Cubic Ta3Hg from first principles

This crystal was built from Ta3Au (Pm-3n) by replacing Au by Hg.

We optimised the atoms and lattice with plane-wave PBEsol in VASP, keeping the symmetry. For comparison we relaxed it with the hybrid HSE06 (VASP), the machine-learned potential PET-MAD-S 1.6 and r2SCAN (VASP).

Computing times, on virtual CPUs of a shared AMD EPYC server
Method | k-points | One run
PBEsol (VASP) | 7×7×7 | 84 s on 1 CPU
r2SCAN (VASP) | 7×7×7 | 3.1 min on 2 CPUs
OFR2 (VASP) | 7×7×7 | 2.4 min on 1 CPU
HSE06 (VASP) | 6×6×6 | 23 min on 16 CPUs
RPA@r2SCAN (VASP) | n/a | 2.2 h on 16 CPUs
PET-MAD-S 1.6 | n/a | under 1 s on 1 CPU
One run is the wall time to compute the 8-atom cell from scratch, at fixed geometry with those k-points, plus any analysis of its bands, orbitals and charges, which differs between methods. HSE06 (VASP) takes its exact exchange from every second k-point along each axis. The RPA's time for a cell covers about twenty starts of its program, on the primitive cell and several k-meshes, which count as one run.

PBEsol: This metal's shear constants change too much with the k-mesh or smearing to give. HSE06 tends to make a metal's bands too wide and its moments too large, so a GGA is often nearer to measurement. The density of states is a broadened average over interpolated bands, and can be 20% or more from the value at the Fermi level itself.

data_Ta3Hg
_symmetry_space_group_name_H-M 'Pm-3n'
_symmetry_Int_Tables_number 223
_cell_length_a 5.24
_cell_length_b 5.24
_cell_length_c 5.24
_cell_angle_alpha 90
_cell_angle_beta 90
_cell_angle_gamma 90
loop_
_atom_site_label
_atom_site_fract_x
_atom_site_fract_y
_atom_site_fract_z
Ta1 0 0.5 0.25
Hg1 0 0 0

At 0 K, PET-MAD-S 1.6 finds no imaginary vibration in a supercell of 64 atoms. In PBEsol it is unstable against its elements. The RPA's numerical error is about 5 meV per atom in a crystal with a clear gap and 15 in one without, or at times three times that, so it doesn't resolve smaller differences. In RPA@r2SCAN (VASP), at the PBEsol geometry and so with some strain energy, this crystal's formation energy from the elements is 0.228 eV/atom.

Property | PBEsol | HSE06 | PET-MAD-S 1.6 | r2SCAN
Formation energy (eV/atom) | 0.196 | 0.222 | 0.206 | 0.248
Volume per atom (Å³) | 17.98 | 18.27 | 18.28 | 18.38
Bulk modulus (GPa) | 197 | n/a | 177 | n/a
Density of states at E_F (states/eV per atom) | 1.56 | 1.12 | n/a | 1.55
Highest phonon at Γ (cm⁻¹) | 206 | n/a | 216 | 208

It has no band gap in PBEsol, and the states at the Fermi level are mainly Ta d. It has none in HSE06 either.